Relaxed structures: ScNi

The outermost plane of Ni on both faces of a (110) film of ScNi was replaced by Cu, Pd or Pt. The film has 8 atoms in its cell. They relaxed, at the in-plane lattice that an earlier step gave it.

A (110) film of ScNi, about 9 Å thick, relaxed in PBEsol:
8
Lattice="3.1238 0 0 0 4.4178 0 0 0 19.627" pbc="T T F"
Sc 0 2.209 6.454
Ni 1.562 0 6.791
Ni 1.562 2.209 8.568
Sc 0 0 8.753
Sc 0 2.209 10.874
Ni 1.562 0 11.059
Ni 1.562 2.209 12.836
Sc 0 0 13.173

A (110) film of ScNi, about 9 Å thick, relaxed in r2SCAN:
8
Lattice="3.1238 0 0 0 4.4178 0 0 0 19.627" pbc="T T F"
Sc 0 2.209 6.407
Ni 1.562 0 6.751
Ni 1.562 2.209 8.569
Sc 0 0 8.735
Sc 0 2.209 10.892
Ni 1.562 0 11.057
Ni 1.562 2.209 12.876
Sc 0 0 13.22

A (110) film of ScNi, about 9 Å thick, with Cu for the outermost Ni, relaxed in PBEsol:
8
Lattice="3.1238 0 0 0 4.4178 0 0 0 19.7141" pbc="T T F"
Sc 0 2.209 6.407
Cu 1.562 0 6.712
Ni 1.562 2.209 8.428
Sc 0 0 8.822
Sc 0 2.209 10.893
Ni 1.562 0 11.286
Cu 1.562 2.209 13.003
Sc 0 0 13.307

A (110) film of ScNi, about 9 Å thick, with Cu for the outermost Ni, relaxed in r2SCAN:
8
Lattice="3.1238 0 0 0 4.4178 0 0 0 19.7141" pbc="T T F"
Sc 0 2.209 6.336
Cu 1.562 0 6.659
Ni 1.562 2.209 8.388
Sc 0 0 8.8
Sc 0 2.209 10.914
Ni 1.562 0 11.326
Cu 1.562 2.209 13.055
Sc 0 0 13.378

A (110) film of ScNi, about 9 Å thick, with Pd for the outermost Ni, relaxed in PBEsol:
8
Lattice="3.1238 0 0 0 4.4178 0 0 0 19.7141" pbc="T T F"
Sc 0 2.209 6.4
Pd 1.562 0 6.662
Ni 1.562 2.209 8.585
Sc 0 0 8.826
Sc 0 2.209 10.888
Ni 1.562 0 11.13
Pd 1.562 2.209 13.053
Sc 0 0 13.314

A (110) film of ScNi, about 9 Å thick, with Pd for the outermost Ni, relaxed in r2SCAN:
8
Lattice="3.1238 0 0 0 4.4178 0 0 0 19.7141" pbc="T T F"
Sc 0 2.209 6.347
Pd 1.562 0 6.618
Ni 1.562 2.209 8.588
Sc 0 0 8.807
Sc 0 2.209 10.907
Ni 1.562 0 11.126
Pd 1.562 2.209 13.096
Sc 0 0 13.367

A (110) film of ScNi, about 9 Å thick, with Pt for the outermost Ni, relaxed in PBEsol:
8
Lattice="3.1238 0 0 0 4.4178 0 0 0 19.7141" pbc="T T F"
Sc 0 2.209 6.366
Pt 1.562 0 6.678
Ni 1.562 2.209 8.614
Sc 0 0 8.82
Sc 0 2.209 10.894
Ni 1.562 0 11.1
Pt 1.562 2.209 13.036
Sc 0 0 13.348

A (110) film of ScNi, about 9 Å thick, with Pt for the outermost Ni, relaxed in r2SCAN:
8
Lattice="3.1238 0 0 0 4.4178 0 0 0 19.7141" pbc="T T F"
Sc 0 2.209 6.311
Pt 1.562 0 6.635
Ni 1.562 2.209 8.626
Sc 0 0 8.799
Sc 0 2.209 10.915
Ni 1.562 0 11.088
Pt 1.562 2.209 13.079
Sc 0 0 13.403
